Relaxed structures: HfSnS4

In HfSnS4, every S atom was replaced by O, Se or Te. Each began in the structure of HfSnS4, and the atoms and the lattice relaxed within its symmetry.

HfSnS4 (C2/m), relaxed in r2SCAN+D3(BJ) (VASP):
{"group": "C2/m", "cell": {"a": 12.087, "b": 3.631, "c": 6.365, "beta": 99.15}, "sites": [["Hf", "2a", 0, 0, 0], ["S", "4i", 0.1211, 0.5, 0.8767], ["S", "4i", 0.1216, 0, 0.3724], ["Sn", "2d", 0, 0.5, 0.5]]}

HfSnS4 (C2/m), relaxed in rev-vdW-DF2 (VASP):
{"group": "C2/m", "cell": {"a": 12.002, "b": 3.641, "c": 6.396, "beta": 98.91}, "sites": [["Hf", "2a", 0, 0, 0], ["S", "4i", 0.1233, 0.5, 0.8784], ["S", "4i", 0.1241, 0, 0.3701], ["Sn", "2d", 0, 0.5, 0.5]]}

HfSnSe4 (C2/m), relaxed in r2SCAN+D3(BJ) (VASP):
{"group": "C2/m", "cell": {"a": 12.706, "b": 3.773, "c": 6.639, "beta": 98.75}, "sites": [["Hf", "2a", 0, 0, 0], ["Se", "4i", 0.1243, 0.5, 0.8784], ["Se", "4i", 0.1246, 0, 0.3692], ["Sn", "2d", 0, 0.5, 0.5]]}

HfSnSe4 (C2/m), relaxed in rev-vdW-DF2 (VASP):
{"group": "C2/m", "cell": {"a": 12.564, "b": 3.764, "c": 6.723, "beta": 98.26}, "sites": [["Hf", "2a", 0, 0, 0], ["Se", "4i", 0.1273, 0.5, 0.8775], ["Se", "4i", 0.1282, 0, 0.3606], ["Sn", "2d", 0, 0.5, 0.5]]}

HfSnTe4 (C2/m), relaxed in rev-vdW-DF2 (VASP):
{"group": "C2/m", "cell": {"a": 13.467, "b": 3.959, "c": 7.316, "beta": 98.43}, "sites": [["Hf", "2a", 0, 0, 0], ["Sn", "2d", 0, 0.5, 0.5], ["Te", "4i", 0.1308, 0.5, 0.8769], ["Te", "4i", 0.1328, 0, 0.3484]]}

HfSnSe4 (C2/m), held on the lattice of HfSnS4, relaxed in r2SCAN+D3(BJ) (VASP):
{"group": "C2/m", "cell": {"a": 12.083, "b": 3.632, "c": 6.365, "beta": 99.15}, "sites": [["Hf", "2a", 0, 0, 0], ["Se", "4i", 0.134, 0.5, 0.8819], ["Se", "4i", 0.1345, 0, 0.3735], ["Sn", "2d", 0, 0.5, 0.5]]}

HfSnSe4 (C2/m), held on the lattice of HfSnS4, relaxed in rev-vdW-DF2 (VASP):
{"group": "C2/m", "cell": {"a": 12.004, "b": 3.642, "c": 6.395, "beta": 98.94}, "sites": [["Hf", "2a", 0, 0, 0], ["Se", "4i", 0.1366, 0.5, 0.8828], ["Se", "4i", 0.1381, 0, 0.3688], ["Sn", "2d", 0, 0.5, 0.5]]}
